Relaxed structures: InSb

In InSb, one Sb atom in 18 was replaced by O, P or As. All runs used one cell of 36 atoms, in which the atoms and the lattice relaxed.

O substituting for Sb in InSb (P3m1), 1 in 18, spin-polarized, relaxed in PBEsol (VASP):
{"group": "R3m", "cell": {"a": 13.638, "c": 22.377}, "sites": [["In", "3a", 0, 0, 0.2801], ["In", "3a", 0, 0, 0.6103], ["In", "3a", 0, 0, 0.9686], ["In", "9b", 0.094, 0.1881, 0.1028], ["In", "9b", 0.1095, 0.219, 0.7817], ["In", "9b", 0.1105, 0.5552, 0.1121], ["In", "18c", 0.0012, 0.3313, 0.2776], ["O", "3a", 0, 0, 0.0713], ["Sb", "3a", 0, 0, 0.404], ["Sb", "3a", 0, 0, 0.736], ["Sb", "9b", 0.1072, 0.2144, 0.9093], ["Sb", "9b", 0.1084, 0.2169, 0.2307], ["Sb", "9b", 0.11, 0.555, 0.2368], ["Sb", "18c", 0.0061, 0.3384, 0.7372]]}

P substituting for Sb in InSb (P3m1), 1 in 18, relaxed in PBEsol (VASP):
{"group": "R3m", "cell": {"a": 13.721, "c": 22.594}, "sites": [["In", "3a", 0, 0, 0.2796], ["In", "3a", 0, 0, 0.6114], ["In", "3a", 0, 0, 0.9556], ["In", "9b", 0.1037, 0.2074, 0.1084], ["In", "9b", 0.1104, 0.2207, 0.7801], ["In", "9b", 0.1107, 0.5553, 0.1121], ["In", "18c", 0.0006, 0.3325, 0.2784], ["P", "3a", 0, 0, 0.0708], ["Sb", "3a", 0, 0, 0.4037], ["Sb", "3a", 0, 0, 0.7361], ["Sb", "9b", 0.1094, 0.2189, 0.9057], ["Sb", "9b", 0.1099, 0.2199, 0.2342], ["Sb", "9b", 0.1106, 0.5553, 0.2366], ["Sb", "18c", 0.0026, 0.3355, 0.7368]]}

As substituting for Sb in InSb (P3m1), 1 in 18, relaxed in PBEsol (VASP):
{"group": "R3m", "cell": {"a": 13.747, "c": 22.636}, "sites": [["As", "3a", 0, 0, 0.4039], ["In", "3a", 0, 0, 0.2856], ["In", "3a", 0, 0, 0.6127], ["In", "3a", 0, 0, 0.945], ["In", "9b", 0.1062, 0.2125, 0.443], ["In", "9b", 0.1106, 0.2212, 0.1131], ["In", "9b", 0.1108, 0.5554, 0.4454], ["In", "18c", 0.0005, 0.3328, 0.6119], ["Sb", "3a", 0, 0, 0.0697], ["Sb", "3a", 0, 0, 0.737], ["Sb", "9b", 0.11, 0.2201, 0.2383], ["Sb", "9b", 0.1103, 0.2206, 0.5684], ["Sb", "9b", 0.1108, 0.5554, 0.57], ["Sb", "18c", 0.0017, 0.3347, 0.0701]]}
